Relaxed structures: BaCaYSbO6

In BaCaYSbO6, every Sb atom was replaced by Nb or Bi. Each began in the structure of BaCaYSbO6, and the atoms and the lattice relaxed within its symmetry.

BaCaYSbO6 (F-43m), unstable to distortion according to a learned potential, relaxed in PBE (GPAW):
{"group": "F-43m", "cell": {"a": 8.392}, "sites": [["Ba", "4c", 0.25, 0.25, 0.25], ["Ca", "4d", 0.25, 0.25, 0.75], ["O", "24f", 0, 0, 0.2374], ["Sb", "4a", 0, 0, 0], ["Y", "4b", 0, 0, 0.5]]}

BaCaYNbO6 (F-43m), unstable to distortion according to a learned potential, relaxed in PBE (GPAW):
{"group": "F-43m", "cell": {"a": 8.41}, "sites": [["Ba", "4c", 0.25, 0.25, 0.25], ["Ca", "4d", 0.25, 0.25, 0.75], ["Nb", "4a", 0, 0, 0], ["O", "24f", 0, 0, 0.2367], ["Y", "4b", 0, 0, 0.5]]}

BaCaYBiO6 (F-43m), held on the lattice of BaCaYSbO6, relaxed in PBE (GPAW):
{"group": "F-43m", "cell": {"a": 8.392}, "sites": [["Ba", "4c", 0.25, 0.25, 0.25], ["Bi", "4a", 0, 0, 0], ["Ca", "4d", 0.25, 0.25, 0.75], ["O", "24f", 0, 0, 0.2446], ["Y", "4b", 0, 0, 0.5]]}
